Relaxed structures: InS

The amount of Rh in InS was varied, by putting it in place of one In atom in cells of 32, 16 and 8 atoms. In each cell the atoms and the lattice relaxed.

Rh substituting for In in InS (Pnnm), 6.25% Rh, relaxed in PBEsol (our DFT code):
32
Lattice="-7.9062 0.0112 0 3.9531 -0.0056 7.9179 -0.0199 11.0966 0" pbc="T T T"
In -3.883 1.339 0
Rh -7.903 1.613 0
S -3.895 3.872 0
S -7.867 3.955 0
S -3.943 7.169 0
S -0.046 7.377 0
In -4.089 9.673 0
In -0.123 10.014 0
S -6.195 1.676 1.657
S -1.696 1.668 1.681
In -5.724 4.183 1.885
In -1.728 4.203 2.003
In -6.214 6.919 1.964
In -2.176 6.938 1.98
S -5.919 9.434 1.982
S -1.995 9.452 2.049
In 0.053 1.294 3.633
S -3.948 3.756 3.804
In -4.065 9.669 3.807
S -3.974 7.158 3.957
S -0.021 7.153 3.961
S 0.005 3.75 4.114
In -0.112 9.664 4.111
In -3.901 1.299 4.285
In 2.225 4.197 5.915
In 1.777 6.932 5.938
S -1.966 9.429 5.936
S 1.958 9.447 5.869
In -1.771 4.177 6.033
In -2.261 6.914 5.954
S 2.257 1.663 6.236
S -2.242 1.67 6.26

Rh substituting for In in InS (Pnnm), 6.25% Rh, relaxed in r2SCAN (VASP) (doubtful: it relaxed to a cell whose proportions differ from the given one's by over 8%):
32
Lattice="-8.4495 -0.0148 0 4.2247 0.0074 8.0229 0.015 10.9706 0" pbc="T T T"
In -3.775 1.274 0
Rh -0.003 1.612 0
S -4.207 3.747 0
S -8.377 3.962 0
S -4.101 7.125 0
S -8.38 7.266 0
In -4.617 9.592 0
In -0.317 9.88 0
S -6.7 1.642 1.661
S -1.753 1.712 1.689
In -5.955 4.074 1.894
In -1.552 4.24 2.037
In -6.756 6.771 1.962
In -2.492 6.854 2.015
S -6.229 9.259 1.981
S -2.039 9.313 2.065
In 0.126 1.253 3.561
S -4.282 3.669 3.853
In -4.609 9.546 3.925
S -4.121 7.092 4.024
S 0.104 7.099 3.999
In -0.384 9.553 4.098
S -0.057 3.676 4.169
In -4.099 1.246 4.462
In 2.672 4.247 5.986
In 1.733 6.862 6.008
S -2.005 9.266 6.042
S 2.186 9.321 5.958
In -1.73 4.082 6.129
In -2.532 6.778 6.061
S 2.472 1.719 6.333
S -2.475 1.649 6.362

Rh substituting for In in InS (Pnnm), 6.25% Rh, relaxed in HSE06 (our DFT code) (doubtful: it relaxed to a cell whose proportions differ from the given one's by over 8%):
32
Lattice="-8.818 -0.0338 0 4.409 0.0169 8.0209 0.0405 10.8258 0" pbc="T T T"
In -3.766 1.221 0
Rh -0.017 1.621 0
S -4.456 3.632 0
S -8.724 3.932 0
S -4.237 7.042 0
S -8.64 7.159 0
In -4.863 9.485 0
In -0.333 9.747 0
S -7.077 1.609 1.65
S -1.779 1.732 1.647
In -6.178 3.97 1.891
In -7.059 6.651 1.95
In -1.494 4.242 2.025
In -2.669 6.754 2.007
S -6.423 9.104 1.982
S -2.051 9.163 2.011
In 0.1 1.219 3.492
S -4.534 3.595 3.853
S -4.215 7.003 4.035
S 0.194 7.019 3.986
In -4.914 9.393 3.983
In -0.505 9.41 4.038
S -0.125 3.612 4.167
In -4.309 1.202 4.529
In 2.915 4.259 5.996
In 1.74 6.771 6.014
S -2.014 9.121 6.039
S 2.358 9.18 6.01
In -1.769 3.987 6.13
In -2.65 6.667 6.071
S -2.668 1.625 6.371
S 2.63 1.749 6.374

Rh substituting for In in InS (Pnnm), 12.5% Rh, relaxed in PBEsol (our DFT code):
16
Lattice="-3.8318 0.0298 3.8415 3.8318 -0.0298 3.8415 -0.0611 11.3054 0" pbc="T T T"
S 1.7 1.618 1.713
In -1.933 4.249 1.929
In -1.936 7.056 1.921
S -1.905 9.624 1.906
S -2.131 1.648 2.129
In 0.049 1.378 3.841
Rh -3.769 1.538 3.841
S 3.732 3.79 3.841
S -0.028 3.914 3.841
S -0.014 7.308 3.841
S -3.832 7.503 3.841
In 0.001 9.844 3.841
In -3.807 10.193 3.841
In -1.933 4.249 5.754
In -1.936 7.056 5.762
S -1.905 9.624 5.777

Rh substituting for In in InS (Pnnm), 12.5% Rh, relaxed in r2SCAN (VASP):
16
Lattice="-3.9717 0.0908 3.9379 3.9717 -0.0908 3.9379 -0.244 11.2293 0" pbc="T T T"
S 1.61 1.63 1.682
In 1.646 6.963 1.936
S -2.022 9.584 1.924
In -1.971 4.272 1.968
In -0.182 1.35 3.938
Rh -3.878 1.501 3.938
S 3.667 3.67 3.938
S -0.108 3.881 3.938
S -0.147 7.323 3.938
S -4.079 7.485 3.938
In 0.148 9.839 3.938
In -3.845 10.071 3.938
In -1.971 4.272 5.908
In 1.646 6.963 5.94
S -2.022 9.584 5.952
S 1.61 1.63 6.194

Rh substituting for In in InS (Pnnm), 25% Rh, relaxed in PBEsol (our DFT code):
8
Lattice="0 0 3.7382 3.8689 -0.1074 0 -0.2467 11.3206 0" pbc="T T T"
Rh 0.062 1.441 0
S 3.6 3.638 0
S -0.032 7.45 0
In 0.075 10.106 0
S 1.31 1.566 1.869
In 1.737 4.175 1.869
In 1.898 7.006 1.869
S 1.97 9.577 1.869

Rh substituting for In in InS (Pnnm), 25% Rh, relaxed in r2SCAN (VASP):
8
Lattice="0 0 3.7759 3.9153 -0.119 0 -0.2823 11.3709 0" pbc="T T T"
Rh 0.086 1.448 0
S 3.634 3.664 0
S -0.072 7.482 0
In 0.032 10.138 0
S 1.336 1.579 1.888
In 1.774 4.181 1.888
In 1.87 7.031 1.888
S 1.955 9.604 1.888
